Relaxed structures: Mg4NbO5

In Mg4NbO5, a fraction x of the O atoms was replaced by S. Every composition used one cell of 10 atoms with 5 of these sites, and the atoms and the lattice relaxed.

Mg4NbO5 (I4/m), relaxed in SG4 (VASP):
{"group": "I4/m", "cell": {"a": 6.817, "c": 4.211}, "sites": [["Mg", "8h", 0.1048, 0.6961, 0.5], ["Nb", "2a", 0, 0, 0], ["O", "2b", 0, 0, 0.5], ["O", "8h", 0.1089, 0.6864, 0]]}

Mg4NbSO4 (I4/m), relaxed in PBEsol (our DFT code):
{"group": "I4/m", "cell": {"a": 7.037, "c": 4.567}, "sites": [["Mg", "8h", 0.1158, 0.6771, 0.5], ["Nb", "2a", 0, 0, 0], ["O", "8h", 0.1044, 0.6888, 0], ["S", "2b", 0, 0, 0.5]]}

Mg4NbSO4 (I4/m), relaxed in HSE06 (our DFT code):
{"group": "I4/m", "cell": {"a": 7.02, "c": 4.573}, "sites": [["Mg", "8h", 0.1123, 0.6785, 0.5], ["Nb", "2a", 0, 0, 0], ["O", "8h", 0.1019, 0.6889, 0], ["S", "2b", 0, 0, 0.5]]}

Mg4NbS3O2 (Cm), unstable to distortion according to a learned potential, relaxed in PBEsol (our DFT code):
{"group": "Cm", "cell": {"a": 10.531, "b": 4.825, "c": 7.651, "beta": 132.39}, "sites": [["Mg", "2a", 0.0539, 0.5, 0.7405], ["Mg", "2a", 0.185, 0, 0.5419], ["Mg", "2a", 0.3121, 0.5, 0.3771], ["Mg", "2a", 0.3912, 0, 0.222], ["Nb", "2a", 0.0033, 0, 0.032], ["O", "2a", 0.3072, 0, 0.4045], ["O", "2a", 0.4278, 0.5, 0.2478], ["S", "2a", 0.0015, 0.5, 0.0167], ["S", "2a", 0.1038, 0, 0.8091], ["S", "2a", 0.2142, 0.5, 0.6083]]}

Mg4NbS3O2 (Cm), unstable to distortion according to a learned potential, relaxed in SG4 (VASP):
{"group": "Cm", "cell": {"a": 10.496, "b": 4.819, "c": 7.632, "beta": 132.53}, "sites": [["Mg", "2a", 0.056, 0.5, 0.7433], ["Mg", "2a", 0.1856, 0, 0.5427], ["Mg", "2a", 0.3119, 0.5, 0.3769], ["Mg", "2a", 0.3913, 0, 0.2229], ["Nb", "2a", 0.0033, 0, 0.0318], ["O", "2a", 0.3073, 0, 0.4054], ["O", "2a", 0.4265, 0.5, 0.2461], ["S", "2a", 0.0003, 0.5, 0.0153], ["S", "2a", 0.1041, 0, 0.8088], ["S", "2a", 0.2137, 0.5, 0.607]]}

Mg4NbS3O2 (Cm), unstable to distortion according to a learned potential, relaxed in HSE06 (our DFT code):
{"group": "Cm", "cell": {"a": 10.576, "b": 4.835, "c": 7.62, "beta": 132.14}, "sites": [["Mg", "2a", 0.0477, 0.5, 0.7348], ["Mg", "2a", 0.1857, 0, 0.5461], ["Mg", "2a", 0.3114, 0.5, 0.3748], ["Mg", "2a", 0.3933, 0, 0.2207], ["Nb", "2a", 0.003, 0, 0.0333], ["O", "2a", 0.3069, 0, 0.4018], ["O", "2a", 0.4309, 0.5, 0.2526], ["S", "2a", 0.0039, 0.5, 0.018], ["S", "2a", 0.1048, 0, 0.8101], ["S", "2a", 0.2123, 0.5, 0.6078]]}

Mg4NbS4O (Cm), unstable to distortion according to a learned potential, relaxed in PBEsol (our DFT code):
{"group": "Cm", "cell": {"a": 11.179, "b": 4.929, "c": 7.932, "beta": 134.6}, "sites": [["Mg", "2a", 0.1496, 0.5, 0.8643], ["Mg", "2a", 0.1515, 0, 0.5321], ["Mg", "2a", 0.3088, 0.5, 0.3786], ["Mg", "2a", 0.4009, 0, 0.202], ["Nb", "2a", 0.4943, 0.5, 0.0086], ["O", "2a", 0.3957, 0.5, 0.2067], ["S", "2a", 0.1016, 0, 0.8107], ["S", "2a", 0.1996, 0.5, 0.5951], ["S", "2a", 0.3046, 0, 0.4054], ["S", "2a", 0.4933, 0, 0.9964]]}

Mg4NbS4O (Cm), unstable to distortion according to a learned potential, relaxed in HSE06 (our DFT code):
{"group": "Cm", "cell": {"a": 11.339, "b": 4.921, "c": 7.961, "beta": 134.0}, "sites": [["Mg", "2a", 0.1391, 0, 0.5091], ["Mg", "2a", 0.167, 0.5, 0.8776], ["Mg", "2a", 0.3152, 0.5, 0.3926], ["Mg", "2a", 0.3978, 0, 0.2043], ["Nb", "2a", 0.493, 0.5, 0.0058], ["O", "2a", 0.3921, 0.5, 0.2139], ["S", "2a", 0.1052, 0, 0.8115], ["S", "2a", 0.1966, 0.5, 0.5875], ["S", "2a", 0.2994, 0, 0.3976], ["S", "2a", 0.4946, 0, 0]]}

Mg4NbS5 (I4/m), relaxed in PBEsol (our DFT code):
{"group": "I4/m", "cell": {"a": 8.197, "c": 5.041}, "sites": [["Mg", "8h", 0.1003, 0.7004, 0.5], ["Nb", "2a", 0, 0, 0], ["S", "2b", 0, 0, 0.5], ["S", "8h", 0.1001, 0.702, 0]]}

Mg4NbS5 (I4/m), relaxed in SG4 (VASP):
{"group": "I4/m", "cell": {"a": 8.162, "c": 5.026}, "sites": [["Mg", "8h", 0.1003, 0.7005, 0.5], ["Nb", "2a", 0, 0, 0], ["S", "2b", 0, 0, 0.5], ["S", "8h", 0.1003, 0.7016, 0]]}

Mg4NbS5 (I4/m), relaxed in HSE06 (our DFT code):
{"group": "I4/m", "cell": {"a": 8.231, "c": 5.052}, "sites": [["Mg", "8h", 0.0997, 0.7024, 0.5], ["Nb", "2a", 0, 0, 0], ["S", "2b", 0, 0, 0.5], ["S", "8h", 0.1001, 0.701, 0]]}
